Cd2WGeO6 (R3)

Cd2WGeO6 was modelled from Cd2SnGeO6 (R3; itself made from ZnSnO3 by substitution) by replacing Sn by W.

How was it computed?
VASP relaxed the cell in PBE, with PBE PAW potentials (O, Ge_d, Cd, W_sv), a 520 eV cutoff, Gaussian smearing of 0.1 eV. That geometry also served for LAK (VASP). A copy was also relaxed with the machine-learned potential PET-MAD-S 1.6.

Computing times, on virtual CPUs of a shared server
Method | k-points | One run
PBE (VASP) | 7×7×7 | 2.7 min on 4 CPUs
LAK (VASP) | 7×7×7 | 3.6 min on 8 CPUs
PET-MAD-S 1.6 | n/a | under 1 s on 1 CPU
One run is the wall time to compute the 10-atom cell from scratch, at fixed geometry with those k-points, plus any analysis of its bands, orbitals and charges, which differs between methods.

A machine-learned potential finds that this structure, once disturbed, distorts and gains at least 6 meV per atom. Spin-orbit coupling is left out of the properties listed below, though the crystal holds W.

What does the calculation predict?
Property | Method and value
Band gap (eV) | PBE gives 1.45, LAK gives 1.66
Formation energy (eV/atom) | PBE gives −1.474
Volume per atom (Å³) | PBE gives 13.36, PET-MAD-S 1.6 gives 12.78

In PBE the gap is indirect; the valence edge is mainly O p and Ge s; the conduction edge is mainly W d and Cd s. Local-orbital LDA in the program SIESTA disagrees on the formation energy, giving −1.925 eV/atom.

What is known of its stability?
At 0 K, PET-MAD-S 1.6 finds it unstable against strain.

Where are the atoms?
data_Cd2WGeO6
_symmetry_space_group_name_H-M 'R3'
_symmetry_Int_Tables_number 146
_cell_length_a 5.611
_cell_length_b 5.611
_cell_length_c 14.704
_cell_angle_alpha 90
_cell_angle_beta 90
_cell_angle_gamma 120
loop_
_atom_site_label
_atom_site_fract_x
_atom_site_fract_y
_atom_site_fract_z
O1 0.3631 0.0557 0.2458
O2 0.3827 0.3282 0.093
Ge1 0 0 0.139
Cd1 0 0 0.6333
Cd2 0 0 0.3623
W1 0 0 0.8489